Monoclinic Sr2Sn2ZnCdSb4 from first principles

This crystal was modelled from BaSnZnSb2 (Cmc21) by replacing Ba by Sr, then replacing 50% of the Zn by Cd in an ordered pattern.

Method
The geometry is from r2SCAN (VASP, 450 eV cutoff) under symmetry constraints. Single-point runs followed with the hybrid HSE06 (VASP). Values from PBEsol (VASP) and the machine-learned potential PET-OMat-S follow a separate relaxation.

Computing times, on virtual CPUs of a shared AMD EPYC server
Method | k-points | One run
r2SCAN (VASP) | 7×7×4 | not given
r2SCAN (GPAW) | 7×7×4 | 25 min on 8 CPUs
PBEsol (VASP) | 7×7×4 | not given
MS-PBEl (VASP) | 7×7×4 | not given
HSE06 (VASP) | 6×6×4 | not given
PET-OMat-S | n/a | under 1 s on 1 CPU
One run is the wall time to compute the 10-atom cell from scratch, at fixed geometry with those k-points, plus any analysis of its bands, orbitals and charges, which differs between methods. HSE06 (VASP) takes its exact exchange from every second k-point along each axis.

HSE06 tends to make a metal's bands too wide and its moments too large, so a GGA is often nearer to measurement. The density of states is a broadened average over interpolated bands, and can be 20% or more from the value at the Fermi level itself.

Structure
The crystal is monoclinic (Cm). Its primitive cell in POSCAR format:
Sr2Sn2ZnCdSb4
1.0
2.3944 -8.7304 -0.0613
2.3944 8.7304 0.0613
0 0.0507 7.3353
Cd Zn Sn Sb Sr
1 1 2 4 2
Direct
0.6074 0.3926 0.6245
0.3941 0.6059 0.1221
0.9698 0.0302 0.8024
0.0275 0.9725 0.2993
0.8253 0.1747 0.01
0.1799 0.8201 0.4959
0.547 0.453 0.9954
0.4477 0.5523 0.4797
0.8141 0.1859 0.4901
0.1871 0.8129 0.9929

Properties
Property | r2SCAN | HSE06 | PBEsol | PET-OMat-S
Formation energy (eV/atom) | −0.476 | n/a | −0.417 | −0.407
Volume per atom (Å³) | 30.67 | n/a | 29.11 | 30.77
Bulk modulus (GPa) | n/a | n/a | n/a | 34
Density of states within 0.4 eV of E_F (states/eV per atom) | 0.14 | 0.10 | 0.20 | n/a

It has no band gap in r2SCAN. It has none in HSE06 either.

Stability
At 0 K, PET-OMat-S finds no imaginary vibration in a supercell of 20 atoms.